Relaxed structures: Sr2Sb

Films of Sr2Sb with (100) faces were cut to different thicknesses. Each has the bulk's composition, and bare surfaces. The in-plane lattice was held at the bulk's, and all atoms relaxed.

Sr2Sb (I4/mmm), relaxed in r2SCAN:
{"group": "I4/mmm", "cell": {"a": 5.035, "c": 17.818}, "sites": [["Sb", "4e", 0, 0, 0.3653], ["Sr", "4c", 0, 0.5, 0], ["Sr", "4e", 0, 0, 0.178]]}

Sr2Sb (I4/mmm), relaxed in PBEsol:
{"group": "I4/mmm", "cell": {"a": 4.949, "c": 17.638}, "sites": [["Sb", "4e", 0, 0, 0.3657], ["Sr", "4c", 0, 0.5, 0], ["Sr", "4e", 0, 0, 0.1783]]}

The (100) surface of Sr2Sb (I4/mmm), 4.9 Å film, relaxed in r2SCAN:
12
Lattice="17.8178 0 0 0 5.0346 0 0 0 15.4749" pbc="T T F"
Sr 8.909 0 5.463
Sr 5.381 2.517 6.41
Sr 12.437 2.517 6.41
Sr 0 0 6.896
Sb 2.241 2.517 7.479
Sb 15.576 2.517 7.479
Sb 6.667 0 7.996
Sb 11.15 0 7.996
Sr 8.909 2.517 8.579
Sr 3.528 0 9.065
Sr 14.29 0 9.065
Sr 0 2.517 10.012

The (100) surface of Sr2Sb (I4/mmm), 4.9 Å film, relaxed in PBEsol:
12
Lattice="17.6381 0 0 0 4.9494 0 0 0 15.4749" pbc="T T F"
Sr 8.819 0 5.498
Sr 5.327 2.475 6.419
Sr 12.311 2.475 6.419
Sr 0 0 6.882
Sb 2.213 2.475 7.467
Sb 15.425 2.475 7.467
Sb 6.606 0 8.008
Sb 11.032 0 8.008
Sr 8.819 2.475 8.592
Sr 3.492 0 9.056
Sr 14.146 0 9.056
Sr 0 2.475 9.977

The (100) surface of Sr2Sb (I4/mmm), 7.4 Å film, relaxed in r2SCAN:
18
Lattice="17.8178 0 0 0 5.0346 0 0 0 17.9499" pbc="T T F"
Sr 0 0 5.804
Sr 8.909 0 6.012
Sb 2.259 2.517 6.631
Sb 15.558 2.517 6.631
Sr 5.47 2.517 6.744
Sr 12.347 2.517 6.744
Sr 2.981 0 8.975
Sb 6.533 0 8.975
Sb 11.285 0 8.975
Sr 14.837 0 8.975
Sr 0 2.517 8.975
Sr 8.909 2.517 8.975
Sr 5.47 2.517 11.206
Sr 12.347 2.517 11.206
Sb 2.259 2.517 11.319
Sb 15.558 2.517 11.319
Sr 8.909 0 11.938
Sr 0 0 12.146

The (100) surface of Sr2Sb (I4/mmm), 7.4 Å film, relaxed in PBEsol:
18
Lattice="17.6381 0 0 0 4.9494 0 0 0 17.9499" pbc="T T F"
Sr 0 0 5.843
Sr 8.819 0 6.122
Sb 2.236 2.475 6.652
Sb 15.402 2.475 6.652
Sr 5.436 2.475 6.801
Sr 12.202 2.475 6.801
Sr 2.958 0 8.975
Sb 6.483 0 8.975
Sb 11.155 0 8.975
Sr 14.68 0 8.975
Sr 0 2.475 8.975
Sr 8.819 2.475 8.975
Sr 5.436 2.475 11.149
Sr 12.202 2.475 11.149
Sb 2.236 2.475 11.297
Sb 15.402 2.475 11.297
Sr 8.819 0 11.828
Sr 0 0 12.106

The (100) surface of Sr2Sb (I4/mmm), 9.9 Å film, relaxed in r2SCAN:
24
Lattice="17.8178 0 0 0 5.0346 0 0 0 20.4248" pbc="T T F"
Sr 8.909 0 5.717
Sr 0 0 6.322
Sr 5.415 2.517 6.636
Sr 12.403 2.517 6.636
Sb 2.262 2.517 6.97
Sb 15.555 2.517 6.97
Sb 6.528 0 8.527
Sb 11.29 0 8.527
Sr 8.909 2.517 8.48
Sr 3.073 0 9.088
Sr 14.745 0 9.088
Sr 0 2.517 9.299
Sr 8.909 0 11.126
Sr 5.836 2.517 11.337
Sr 11.982 2.517 11.337
Sr 0 0 11.944
Sb 2.381 2.517 11.898
Sb 15.437 2.517 11.898
Sb 6.646 0 13.454
Sb 11.171 0 13.454
Sr 3.494 0 13.789
Sr 14.324 0 13.789
Sr 8.909 2.517 14.103
Sr 0 2.517 14.708

The (100) surface of Sr2Sb (I4/mmm), 9.9 Å film, relaxed in PBEsol:
24
Lattice="17.6381 0 0 0 4.9494 0 0 0 20.4248" pbc="T T F"
Sr 8.819 0 5.797
Sr 0 0 6.377
Sr 5.365 2.475 6.685
Sr 12.273 2.475 6.685
Sb 2.235 2.475 7.02
Sb 15.403 2.475 7.02
Sr 8.819 2.475 8.515
Sb 6.458 0 8.566
Sb 11.18 0 8.566
Sr 3.053 0 9.137
Sr 14.585 0 9.137
Sr 0 2.475 9.319
Sr 8.819 0 11.105
Sr 5.766 2.475 11.288
Sr 11.873 2.475 11.288
Sr 0 0 11.909
Sb 2.361 2.475 11.859
Sb 15.277 2.475 11.859
Sb 6.584 0 13.405
Sb 11.054 0 13.405
Sr 3.454 0 13.74
Sr 14.184 0 13.74
Sr 8.819 2.475 14.048
Sr 0 2.475 14.628

The (100) surface of Sr2Sb (I4/mmm), 12.4 Å film, relaxed in r2SCAN:
30
Lattice="17.8178 0 0 0 5.0346 0 0 0 22.8997" pbc="T T F"
Sr 0 0 5.93
Sr 8.909 0 5.912
Sb 2.317 2.517 6.622
Sb 15.501 2.517 6.622
Sr 5.495 2.517 6.737
Sr 12.323 2.517 6.737
Sb 6.526 0 8.844
Sb 11.291 0 8.844
Sr 8.909 2.517 8.811
Sr 3.041 0 8.904
Sr 14.777 0 8.904
Sr 0 2.517 8.866
Sr 0 0 11.45
Sr 8.909 0 11.45
Sb 2.391 2.517 11.45
Sr 5.706 2.517 11.45
Sr 12.112 2.517 11.45
Sb 15.427 2.517 11.45
Sr 3.041 0 13.996
Sr 14.777 0 13.996
Sr 0 2.517 14.034
Sb 6.526 0 14.056
Sb 11.291 0 14.056
Sr 8.909 2.517 14.088
Sr 5.495 2.517 16.163
Sr 12.323 2.517 16.163
Sb 2.317 2.517 16.278
Sb 15.501 2.517 16.278
Sr 0 0 16.97
Sr 8.909 0 16.988

The (100) surface of Sr2Sb (I4/mmm), 12.4 Å film, relaxed in PBEsol:
30
Lattice="17.6381 0 0 0 4.9494 0 0 0 22.8997" pbc="T T F"
Sr 0 0 5.997
Sr 8.819 0 6.014
Sb 2.288 2.475 6.686
Sb 15.35 2.475 6.686
Sr 5.453 2.475 6.811
Sr 12.185 2.475 6.811
Sb 6.462 0 8.896
Sb 11.176 0 8.896
Sr 0 2.475 8.904
Sr 8.819 2.475 8.858
Sr 3.03 0 8.958
Sr 14.608 0 8.958
Sr 0 0 11.45
Sr 8.819 0 11.45
Sb 2.365 2.475 11.45
Sr 5.656 2.475 11.45
Sr 11.982 2.475 11.45
Sb 15.273 2.475 11.45
Sr 3.03 0 13.941
Sr 14.608 0 13.941
Sb 6.462 0 14.004
Sb 11.176 0 14.004
Sr 0 2.475 13.995
Sr 8.819 2.475 14.041
Sr 5.453 2.475 16.089
Sr 12.185 2.475 16.089
Sb 2.288 2.475 16.213
Sb 15.35 2.475 16.213
Sr 0 0 16.903
Sr 8.819 0 16.886
